Crystal record: SnGeO3 (C2/m)

SnGeO3 was built from PbGeO3 (C2/m; itself made from Ga2O3 by substitution) by replacing Pb by Sn.

How was it computed?
We optimised the atoms and lattice with plane-wave r2SCAN+D3(BJ) in VASP, keeping the symmetry. We then ran the hybrid HSE06@PBE (GPAW) on the result. For comparison we relaxed it with rev-vdW-DF2 (VASP).

Computing times, on virtual CPUs of a shared Intel Xeon server
Method | k-points | One run
r2SCAN+D3(BJ) (VASP) | 9×9×4 | not given
rev-vdW-DF2 (VASP) | 9×9×4 | not given
r2SCAN+rVV10 (VASP) | 9×9×4 | not given
HSE06@PBE (GPAW) | 5×5×2 | 14 min on 4 CPUs
One run is the wall time to compute the 10-atom cell from scratch, at fixed geometry with those k-points, plus any analysis of its bands, orbitals and charges, which differs between methods.

Where are the atoms?
The crystal is monoclinic (C2/m). Its primitive cell in extended XYZ format, in Å:
10
Lattice="0 -2.9728 0 -7.1856 1.4864 1.3499 2.9031 0 -6.905" pbc="T T T"
O 0.627 -1.486 -1.824
O -4.909 0 -3.731
O -1.204 0 -3.178
O -3.078 -1.486 -2.377
O -2.882 -1.486 -4.847
O -1.4 0 -0.708
Ge -1.22 -1.486 -1.908
Ge -3.062 0 -3.647
Sn 0.878 0 -5.571
Sn -5.161 -1.486 0.016

Sn has 3 O at 2.10 to 2.14 Å; Ge has 6 O at 1.85 to 1.96 Å.

What does the calculation predict?
Property | r2SCAN+D3(BJ) | HSE06@PBE | rev-vdW-DF2
Band gap (eV) | 0.84 | 1.21 | 0.78
Formation energy (eV/atom) | −1.596 | n/a | −1.573
Volume per atom (Å³) | 13.58 | n/a | 13.77
Harmonic-mean electron mass (m_e) | 0.341 | n/a | 0.422
Harmonic-mean hole mass (m_e) | 0.42 | n/a | 0.49

In r2SCAN+D3(BJ) the gap is indirect; the valence edge is mainly Sn s and O p; the conduction edge is mainly Sn p and O p.

What is known of its stability?
At 0 K, the machine-learned potential MACE-MPA-0+D3(BJ) finds almost no stiffness against one strain.